Relaxed structures: HfMoN2

Films of HfMoN2 with (100) faces were cut to different thicknesses. Each has the bulk's composition, and bare surfaces. Indices refer to the conventional cell of the ordered crystal (Pnma). The in-plane lattice was held at the bulk's, and all atoms relaxed.

HfMoN2 (Pnma), relaxed in PBEsol:
{"group": "Pnma", "cell": {"a": 5.426, "b": 3.009, "c": 10.429}, "sites": [["Hf", "4c", 0.0874, 0.25, 0.8491], ["Mo", "4c", 0.0708, 0.75, 0.5952], ["N", "4c", 0.1606, 0.25, 0.2451], ["N", "4c", 0.221, 0.75, 0.9986]]}

The (100) surface of HfMoN2 (Pnma), 5.4 Å film, relaxed in r2SCAN:
16
Lattice="3.0255 0 0 0 10.4555 0 0 0 17.6593" pbc="T T F"
Mo 2.269 6.134 6.494
N 0.756 2.228 6.914
N 0.756 4.935 6.853
Hf 0.756 8.417 7.258
N 2.269 9.909 7.459
Hf 2.269 3.516 7.665
Mo 0.756 0.741 7.973
N 2.269 7.036 8.266
N 0.756 3.419 9.393
Mo 2.269 9.714 9.686
Hf 0.756 6.94 9.994
N 0.756 0.546 10.201
Hf 2.269 2.038 10.401
N 2.269 8.227 10.745
N 2.269 5.52 10.806
Mo 0.756 4.321 11.166

The (100) surface of HfMoN2 (Pnma), 5.4 Å film, relaxed in PBEsol:
16
Lattice="3.0095 0 0 0 10.4282 0 0 0 17.6593" pbc="T T F"
Mo 2.257 6.134 6.545
N 0.752 2.223 6.878
N 0.752 4.93 6.856
Hf 0.752 8.42 7.305
N 2.257 9.912 7.472
Hf 2.257 3.504 7.643
Mo 0.752 0.759 7.971
N 2.257 7.02 8.298
N 0.752 3.408 9.361
Mo 2.257 9.669 9.688
Hf 0.752 6.924 10.016
N 0.752 0.517 10.187
Hf 2.257 2.008 10.354
N 2.257 5.499 10.804
N 2.257 8.205 10.782
Mo 0.752 4.294 11.114

The (100) surface of HfMoN2 (Pnma), 8.1 Å film, relaxed in r2SCAN:
24
Lattice="3.0255 0 0 0 10.4555 0 0 0 20.3719" pbc="T T F"
Mo 2.269 6.317 6.673
Hf 0.756 8.802 6.759
N 0.756 2.544 7.095
N 2.269 10.326 7.13
N 0.756 5.242 7.556
Mo 0.756 0.998 8.072
N 2.269 7.697 8.087
Hf 2.269 3.7 8.193
Mo 2.269 9.49 9.203
Hf 0.756 6.827 9.508
N 0.756 2.712 9.626
N 2.269 5.279 10.095
N 0.756 0.051 10.276
N 2.269 7.939 10.746
Hf 2.269 1.599 10.864
Mo 0.756 4.262 11.169
Hf 0.756 8.927 12.178
N 0.756 2.469 12.285
Mo 2.269 6.226 12.3
N 2.269 0.015 12.815
N 0.756 5.099 13.242
N 2.269 7.772 13.277
Hf 2.269 3.574 13.613
Mo 0.756 1.089 13.699

The (100) surface of HfMoN2 (Pnma), 8.1 Å film, relaxed in PBEsol:
24
Lattice="3.0095 0 0 0 10.4282 0 0 0 20.3719" pbc="T T F"
Mo 2.257 6.281 6.794
Hf 0.752 8.877 6.803
N 0.752 2.549 7.085
N 2.257 10.369 7.176
N 0.752 5.192 7.536
Mo 0.752 1.033 8.115
N 2.257 7.727 8.077
Hf 2.257 3.672 8.209
Mo 2.257 9.4 9.233
Hf 0.752 6.767 9.504
N 0.752 2.657 9.618
N 2.257 5.228 10.101
N 0.752 0.014 10.271
N 2.257 7.871 10.753
Hf 2.257 1.553 10.867
Mo 0.752 4.186 11.138
Hf 0.752 8.886 12.163
N 0.752 2.512 12.295
Mo 2.257 6.247 12.257
N 2.257 10.406 12.836
N 0.752 5.155 13.196
N 2.257 7.763 13.287
Mo 0.752 1.067 13.578
Hf 2.257 3.663 13.569

The (100) surface of HfMoN2 (Pnma), 10.9 Å film, relaxed in r2SCAN:
32
Lattice="3.0255 0 0 0 10.4555 0 0 0 23.0844" pbc="T T F"
Mo 2.269 6.375 6.597
Hf 0.756 8.861 6.724
N 0.756 2.573 7.121
N 2.269 10.376 7.169
N 0.756 5.294 7.513
N 2.269 7.749 8.04
Mo 0.756 1.02 8.163
Hf 2.269 3.702 8.157
Mo 2.269 9.528 9.201
Hf 0.756 6.816 9.364
N 0.756 2.685 9.666
N 2.269 5.275 9.996
N 0.756 0.035 10.325
N 2.269 7.917 10.735
Hf 2.269 1.601 10.961
Mo 0.756 4.268 11.106
Mo 2.269 6.188 11.979
Hf 0.756 8.854 12.124
N 0.756 2.538 12.35
N 2.269 10.42 12.759
N 0.756 5.181 13.089
N 2.269 7.771 13.418
Hf 2.269 3.639 13.721
Mo 0.756 0.927 13.884
Hf 0.756 6.753 14.927
Mo 2.269 9.435 14.921
N 0.756 2.706 15.045
N 2.269 5.162 15.572
N 0.756 0.08 15.915
N 2.269 7.883 15.964
Hf 2.269 1.595 16.36
Mo 0.756 4.081 16.487

The (100) surface of HfMoN2 (Pnma), 10.9 Å film, relaxed in PBEsol:
32
Lattice="3.0095 0 0 0 10.4282 0 0 0 23.0844" pbc="T T F"
Mo 2.257 6.317 6.722
Hf 0.752 8.909 6.791
N 0.752 2.587 7.136
N 2.257 10.411 7.196
N 0.752 5.255 7.522
N 2.257 7.775 8.043
Mo 0.752 1.061 8.168
Hf 2.257 3.71 8.233
Mo 2.257 9.453 9.243
Hf 0.752 6.8 9.381
N 0.752 2.658 9.672
N 2.257 5.262 10.035
N 0.752 0.011 10.328
N 2.257 7.907 10.751
Hf 2.257 1.569 10.953
Mo 0.752 4.222 11.119
Mo 2.257 6.207 11.966
Hf 0.752 8.859 12.131
N 0.752 2.521 12.333
N 2.257 10.417 12.757
N 0.752 5.167 13.049
N 2.257 7.771 13.412
Hf 2.257 3.628 13.703
Mo 0.752 0.975 13.842
Hf 0.752 6.718 14.851
Mo 2.257 9.368 14.917
N 0.752 2.653 15.041
N 2.257 5.174 15.563
N 0.752 0.017 15.888
N 2.257 7.841 15.948
Hf 2.257 1.519 16.294
Mo 0.752 4.111 16.363

The (100) surface of HfMoN2 (Pnma), 13.6 Å film, relaxed in r2SCAN:
40
Lattice="3.0255 0 0 0 10.4555 0 0 0 25.797" pbc="T T F"
Mo 2.269 6.348 6.583
Hf 0.756 8.832 6.69
N 0.756 2.558 7.107
N 2.269 10.355 7.131
N 0.756 5.274 7.518
N 2.269 7.733 8.016
Mo 0.756 0.994 8.13
Hf 2.269 3.676 8.155
Mo 2.269 9.514 9.159
Hf 0.756 6.789 9.338
N 0.756 2.678 9.663
N 2.269 5.254 10.001
N 0.756 0.022 10.289
N 2.269 7.903 10.712
Hf 2.269 1.601 10.928
Mo 0.756 4.253 11.117
Mo 2.269 6.174 11.967
Hf 0.756 8.85 12.034
N 0.756 2.534 12.353
N 2.269 10.413 12.698
N 0.756 5.185 13.099
N 2.269 7.761 13.444
Mo 0.756 0.946 13.83
Hf 2.269 3.623 13.763
Mo 2.269 9.48 14.68
Hf 0.756 6.829 14.869
N 0.756 2.676 15.085
N 2.269 5.249 15.508
N 0.756 0.027 15.796
N 2.269 7.906 16.135
Hf 2.269 1.562 16.459
Mo 0.756 4.287 16.638
Hf 0.756 8.904 17.642
Mo 2.269 6.222 17.667
N 0.756 2.505 17.781
N 2.269 0.046 18.279
N 0.756 5.127 18.666
N 2.269 7.786 18.69
Hf 2.269 3.604 19.107
Mo 0.756 1.12 19.214

The (100) surface of HfMoN2 (Pnma), 13.6 Å film, relaxed in PBEsol:
40
Lattice="3.0095 0 0 0 10.4282 0 0 0 25.797" pbc="T T F"
Mo 2.257 6.292 6.747
Hf 0.752 8.903 6.766
N 0.752 2.574 7.142
N 2.257 10.406 7.176
N 0.752 5.222 7.527
N 2.257 7.772 8.022
Mo 0.752 1.041 8.159
Hf 2.257 3.684 8.25
Mo 2.257 9.435 9.214
Hf 0.752 6.778 9.37
N 0.752 2.636 9.691
N 2.257 5.23 10.052
N 0.752 10.414 10.31
N 2.257 7.872 10.731
Hf 2.257 1.548 10.957
Mo 0.752 4.192 11.144
Mo 2.257 6.173 11.973
Hf 0.752 8.832 12.048
N 0.752 2.512 12.357
N 2.257 10.376 12.715
N 0.752 5.162 13.082
N 2.257 7.726 13.44
Hf 2.257 3.618 13.749
Mo 0.752 0.959 13.824
Mo 2.257 9.407 14.653
Hf 0.752 6.763 14.84
N 0.752 2.658 15.066
N 2.257 5.199 15.487
N 0.752 0.016 15.745
N 2.257 7.85 16.106
Hf 2.257 1.564 16.427
Mo 0.752 4.22 16.583
Hf 0.752 8.898 17.547
Mo 2.257 6.255 17.638
N 0.752 2.558 17.775
N 2.257 0.008 18.27
N 0.752 5.192 18.621
N 2.257 7.789 18.655
Mo 0.752 1.077 19.05
Hf 2.257 3.689 19.031
